Relaxed structures: Au4MnO4

A uniaxial stress strained Au4MnO4 along [001]. Positive strain is tensile. Indices refer to the conventional cell of the ordered crystal (I-42m). The atoms and the rest of the lattice relaxed, so that the only stress is the imposed one.

Au4MnO4 (I-42m), spin-polarized, relaxed in PBE (GPAW):
{"group": "I-42m", "cell": {"a": 8.352, "c": 4.219}, "sites": [["Au", "8g", 0, 0.3359, 0.5], ["Mn", "2a", 0, 0, 0], ["O", "8i", 0.1152, 0.1152, 0.2287]]}

Au4MnO4 (I-42m), -1.5% uniaxial strain along [001], spin-polarized, relaxed in PBE (GPAW):
{"group": "I-42m", "cell": {"a": 8.402, "c": 4.156}, "sites": [["Au", "8g", 0, 0.3357, 0.5], ["Mn", "2a", 0, 0, 0], ["O", "8i", 0.115, 0.115, 0.2305]]}

Au4MnO4 (I-42m), -0.75% uniaxial strain along [001], spin-polarized, relaxed in PBE (GPAW):
{"group": "I-42m", "cell": {"a": 8.377, "c": 4.188}, "sites": [["Au", "8g", 0, 0.3358, 0.5], ["Mn", "2a", 0, 0, 0], ["O", "8i", 0.1151, 0.1151, 0.2296]]}

Au4MnO4 (I-42m), +0.75% uniaxial strain along [001], spin-polarized, relaxed in PBE (GPAW):
{"group": "I-42m", "cell": {"a": 8.328, "c": 4.251}, "sites": [["Au", "8g", 0, 0.336, 0.5], ["Mn", "2a", 0, 0, 0], ["O", "8i", 0.1154, 0.1154, 0.2278]]}

Au4MnO4 (I-42m), +1.5% uniaxial strain along [001], spin-polarized, relaxed in PBE (GPAW):
{"group": "I-42m", "cell": {"a": 8.304, "c": 4.282}, "sites": [["Au", "8g", 0, 0.336, 0.5], ["Mn", "2a", 0, 0, 0], ["O", "8i", 0.1156, 0.1156, 0.2269]]}

Au4MnO4 (I-42m), +1.5% uniaxial strain along [001], other dimensions held, spin-polarized, relaxed in PBE (GPAW):
{"group": "I-42m", "cell": {"a": 8.352, "c": 4.282}, "sites": [["Au", "8g", 0, 0.3365, 0.5], ["Mn", "2a", 0, 0, 0], ["O", "8i", 0.1148, 0.1148, 0.227]]}
